Computed properties of Be2Ge2PSb3 (C2)

Be2Ge2PSb3 was built from Be2Ge2PAs3 (C2) by replacing As by Sb.

r2SCAN: meta-GGA DFT (VASP), gave the structure
HSE06: hybrid DFT (VASP), relaxed for itself
PBEsol: plane-wave DFT (VASP), relaxed for itself
MACE-MPA-0+D3(BJ): machine-learned potential, relaxed for itself

Computing times, on virtual CPUs of a shared Intel Xeon server
Method | k-points | One run
r2SCAN (VASP) | 6×6×6 | 5.3 min on 2 CPUs
PBEsol (VASP) | 6×6×6 | 3.8 min on 1 CPU
HSE06 (VASP) | 3×3×3 | 2.7 min on 16 CPUs
MACE-MPA-0+D3(BJ) | n/a | under 1 s on 1 CPU
One run is the wall time to compute the 8-atom cell from scratch, at fixed geometry with those k-points, plus any analysis of its bands, orbitals and charges, which differs between methods. Semilocal runs correct the energies, forces and stresses of HSE06 (VASP) for a coarse k-mesh, and a single run's time leaves them out.

Spin-orbit coupling is left out of the properties listed below, though the crystal holds Sb. The formation energy's elemental references include orthorhombic P. The HSE06 k-mesh is coarse, which can put its gap about 0.05 eV off.

Monoclinic, C2 (No. 5), with a = 12.753 Å, b = 5.712 Å, c = 5.699 Å, β = 116.5°
Be 4c (0.1152, 0.016, 0.840)
P 2b (0, 0.219, 1/2)
Ge 4c (0.1199, 0.470, 0.389)
Sb 2a (0, 0.766, 0), 4c (0.2507, 0.244, 0.216)

Be has 1 P at 2.17 and 3 Sb at 2.43 to 2.49 Å; Ge has 1 P at 2.38 and 3 Sb at 2.63 to 2.66 Å.

Band gap (eV): r2SCAN gives 0.27, HSE06 gives 0.59, PBEsol gives 0.00
Formation energy (eV/atom): r2SCAN gives −0.047, HSE06 gives −0.061, PBEsol gives 0.009, MACE-MPA-0+D3(BJ) gives 0.041
Volume per atom (Å³): r2SCAN gives 23.22, HSE06 gives 22.96, PBEsol gives 22.84, MACE-MPA-0+D3(BJ) gives 22.70
Bulk modulus (GPa): r2SCAN gives 65, PBEsol gives 64, MACE-MPA-0+D3(BJ) gives 69
Harmonic-mean electron mass (m_e): HSE06 gives 0.283
Harmonic-mean hole mass (m_e): HSE06 gives 0.17
Shear modulus (GPa): r2SCAN gives 46, PBEsol gives 42, MACE-MPA-0+D3(BJ) gives 29
Debye temperature from elasticity (K): r2SCAN gives 351, PBEsol gives 332, MACE-MPA-0+D3(BJ) gives 278

At 0 K, PBEsol finds no imaginary vibration at the zone centre.